Relaxed structures: Ta3SbO10

A uniaxial stress strained Ta3SbO10 along [010]. Positive strain is tensile. Indices refer to the conventional cell of the ordered crystal (Pm). The atoms and the rest of the lattice relaxed, so that the only stress is the imposed one.

Ta3SbO10 (Pm), +0.75% uniaxial strain along [010], relaxed in PBE (VASP):
{"group": "Pm", "cell": {"a": 3.878, "b": 3.906, "c": 13.149, "beta": 90.33}, "sites": [["O", "1a", 0.2416, 0, 0.935], ["O", "1a", 0.2498, 0, 0.2489], ["O", "1a", 0.2593, 0, 0.5612], ["O", "1a", 0.7423, 0, 0.7505], ["O", "1a", 0.7443, 0, 0.0643], ["O", "1a", 0.7555, 0, 0.4378], ["O", "1b", 0.2442, 0.5, 0.0986], ["O", "1b", 0.2567, 0.5, 0.3946], ["O", "1b", 0.7393, 0.5, 0.8964], ["O", "1b", 0.7692, 0.5, 0.6044], ["Sb", "1a", 0.2544, 0, 0.3972], ["Ta", "1a", 0.2456, 0, 0.106], ["Ta", "1a", 0.7416, 0, 0.8984], ["Ta", "1a", 0.7561, 0, 0.6066]]}

Ta3SbO10 (Pm), +1.5% uniaxial strain along [010], relaxed in PBE (VASP):
{"group": "Pm", "cell": {"a": 3.876, "b": 3.935, "c": 13.148, "beta": 90.05}, "sites": [["O", "1a", 0.2483, 0, 0.935], ["O", "1a", 0.25, 0, 0.2488], ["O", "1a", 0.2518, 0, 0.5612], ["O", "1a", 0.7488, 0, 0.0641], ["O", "1a", 0.7489, 0, 0.7505], ["O", "1a", 0.7512, 0, 0.4378], ["O", "1b", 0.2486, 0.5, 0.0993], ["O", "1b", 0.2516, 0.5, 0.3942], ["O", "1b", 0.7478, 0.5, 0.8965], ["O", "1b", 0.753, 0.5, 0.6047], ["Sb", "1a", 0.2511, 0, 0.397], ["Ta", "1a", 0.2491, 0, 0.1059], ["Ta", "1a", 0.7484, 0, 0.8983], ["Ta", "1a", 0.7514, 0, 0.6065]]}

Ta3SbO10 (Pm), +2.25% uniaxial strain along [010], relaxed in PBE (VASP):
{"group": "Pm", "cell": {"a": 3.873, "b": 3.964, "c": 13.146, "beta": 90.02}, "sites": [["O", "1a", 0.2492, 0, 0.9351], ["O", "1a", 0.25, 0, 0.2487], ["O", "1a", 0.2508, 0, 0.5612], ["O", "1a", 0.7493, 0, 0.064], ["O", "1a", 0.7497, 0, 0.7505], ["O", "1a", 0.7507, 0, 0.4379], ["O", "1b", 0.2492, 0.5, 0.0999], ["O", "1b", 0.2509, 0.5, 0.3938], ["O", "1b", 0.7489, 0.5, 0.8964], ["O", "1b", 0.7511, 0.5, 0.6051], ["Sb", "1a", 0.2506, 0, 0.3968], ["Ta", "1a", 0.2495, 0, 0.1058], ["Ta", "1a", 0.7492, 0, 0.8981], ["Ta", "1a", 0.7508, 0, 0.6065]]}

Ta3SbO10 (Pm), +2.25% uniaxial strain along [010], other dimensions held, relaxed in PBE (VASP):
{"group": "Pm", "cell": {"a": 3.882, "b": 3.964, "c": 13.148, "beta": 90.71}, "sites": [["O", "1a", 0.2439, 0, 0.935], ["O", "1a", 0.25, 0, 0.2487], ["O", "1a", 0.2567, 0, 0.5613], ["O", "1a", 0.7463, 0, 0.7505], ["O", "1a", 0.7493, 0, 0.0641], ["O", "1a", 0.751, 0, 0.4379], ["O", "1b", 0.2481, 0.5, 0.3938], ["O", "1b", 0.2521, 0.5, 0.0998], ["O", "1b", 0.7403, 0.5, 0.8965], ["O", "1b", 0.763, 0.5, 0.6051], ["Sb", "1a", 0.2494, 0, 0.3969], ["Ta", "1a", 0.25, 0, 0.1057], ["Ta", "1a", 0.7435, 0, 0.8982], ["Ta", "1a", 0.7561, 0, 0.6065]]}
